MgIn2HfN4 (P2/m)

MgIn2HfN4 was modelled from MgSc2HfN4 (P2/m) by replacing Sc by In.

How was it computed?
VASP relaxed the cell in r2SCAN, with PBE PAW potentials (N, Mg, In_d, Hf_pv), a 520 eV cutoff, Gaussian smearing of 0.1 eV. That geometry also served for the hybrid HSE06 (VASP). A copy was also relaxed with PBEsol (VASP).

Computing times, on virtual CPUs of a shared Intel Xeon server
Method | k-points | One run
r2SCAN (VASP) | 7×12×7 | 4.9 min on 2 CPUs
PBEsol (VASP) | 7×12×7 | 4.2 min on 1 CPU
LAK (VASP) | 7×12×7 | 3.8 min on 4 CPUs
sX-LDA (VASP) | 3×5×3 | 7.9 min on 8 CPUs
HSE06 (VASP) | 3×5×3 | 5.2 min on 8 CPUs
HSE06+BSE (VASP) | 6×10×6 | 21 min on 16 CPUs
One run is the wall time to compute the 8-atom cell from scratch, at fixed geometry with those k-points, plus any analysis of its bands, orbitals and charges, which differs between methods. Semilocal runs correct the energies, forces and stresses of sX-LDA (VASP) and HSE06 (VASP) for a coarse k-mesh, and a single run's time leaves them out. The time of a method with +BSE in its name includes its semilocal bands and screening, but not the run whose gap it borrows.

Optical values are for the mean permittivity over polarisations, from direct transitions, broadened by 0.1 eV or more, and lack excitons, local fields and phonons. They have a k-mesh of their own (12×18×12), which can leave them a few per cent off. For HSE06 they come from the transitions of r2SCAN, all moved by the difference between the direct gaps, which can jump by a few tenths of an eV where that gap changes its k-point or its bands. The onset of absorption is not the band gap. In tests on known crystals, it was typically 23% too low in PBEsol and 8% too low in r2SCAN, but 9% too high with the hybrid HSE06. In tests on transparent crystals, the index at 589 nm was typically 11% too high in PBEsol and 6% too high in r2SCAN, and 3 or 4% off with the hybrid HSE06. The HSE06 k-mesh is coarse, which can put its gap about 0.05 eV off.

What does the calculation predict?
Property | r2SCAN | HSE06 | PBEsol
Band gap (eV) | 2.08 | 2.72 | 1.63
Formation energy (eV/atom) | −0.799 | n/a | −0.690
Volume per atom (Å³) | 11.85 | n/a | 11.76
Onset of strong absorption (10 per μm), in eV | 3.22 | 3.81 | 2.72
Reflectance at 589 nm (%) | 23.9 | 21.4 | 29.4
Refractive index at 589 nm | 2.92 | 2.72 | 3.37

In r2SCAN the gap is indirect; the valence edge is mainly N p; the conduction edge is mainly Hf d and In s. Excitons were added by the Bethe-Salpeter equation (HSE06+BSE, in VASP), on r2SCAN bands moved rigidly to the gap of HSE06. The equation's k-mesh and limited bands can put its refractive index 5% off, or 10% near the absorption edge. HSE06's gap is often 1 to 3 eV too narrow in a wide-gap crystal, and about 1 eV in a thin film, which puts the excitons too low by as much, and an index up to 15% too high. In HSE06+BSE, the mean refractive index at 589 nm is 2.93.

What is known of its stability?
At 0 K, the machine-learned potential PET-MAD-S 1.6 finds no imaginary vibration in a supercell of 16 atoms.

Where are the atoms?
{"space_group": "P2/m (No. 10)", "abc_angstrom": [5.53, 3.256, 5.554], "angles": [90, 108.6, 90], "sites": [["N", "2m", 0.2274, 0, 0.7391], ["N", "2n", 0.2446, 0.5, 0.2528], ["Mg", "1a", 0, 0, 0], ["In", "1e", 0.5, 0.5, 0], ["In", "1g", 0.5, 0, 0.5], ["Hf", "1f", 0, 0.5, 0.5]]}